Monoclinic MgCd4ZnS6 from first principles

MgCd4ZnS6 was built from MgCd4ZnSe6 (Pm; itself made from CdSe by substitution) by replacing Se by S.

How was it computed?
Structure relaxed by LDA in the program VASP. Also run on that structure: the hybrid HSE06@PBE (GPAW). Relaxed separately: the machine-learned potential MACE-MPA-0.

Computing times, on virtual CPUs of a shared server
Method | k-points | One run
LDA (VASP) | 4×6×3 | not given
revTPSS (VASP) | 4×6×3 | not given
HSE06@PBE (GPAW) | 2×4×2 | 3.1 min on 4 CPUs
MACE-MPA-0 | n/a | under 1 s on 1 CPU
One run is the wall time to compute the 12-atom cell from scratch, at fixed geometry with those k-points, plus any analysis of its bands, orbitals and charges, which differs between methods.

The formation energy's elemental references include the S8 molecule.

Where are the atoms?
The crystal is monoclinic (Pm). Its primitive cell in extended XYZ format, in Å:
12
Lattice="6.9361 0 -0.0051 0 3.9974 0 -0.0072 0 9.8261" pbc="T T T"
Mg 1.121 1.999 6.649
Zn 0.004 0 9.802
S 2.179 0 0.804
S 4.631 0 4.037
S 0.042 0 7.494
S 5.906 1.999 0.664
S 1.118 1.999 4.233
S 3.426 1.999 7.34
Cd 2.26 0 3.3
Cd 4.668 0 6.534
Cd 3.471 1.999 0.005
Cd 5.813 1.999 3.156

What does the calculation predict?
Property | Method and value
Band gap (eV) | LDA gives 1.36, HSE06@PBE gives 2.54
Formation energy (eV/atom) | LDA gives −0.842, MACE-MPA-0 gives −0.793
Volume per atom (Å³) | LDA gives 22.70, MACE-MPA-0 gives 24.65
Bulk modulus (GPa) | MACE-MPA-0 gives 54
Harmonic-mean electron mass (m_e) | LDA gives 0.146
Harmonic-mean hole mass (m_e) | LDA gives 0.37

In LDA the gap is direct; the valence edge is mainly S p; the conduction edge is mainly S s and Cd s.

What is known of its stability?
At 0 K, MACE-MPA-0 finds no imaginary vibration in a supercell of 24 atoms.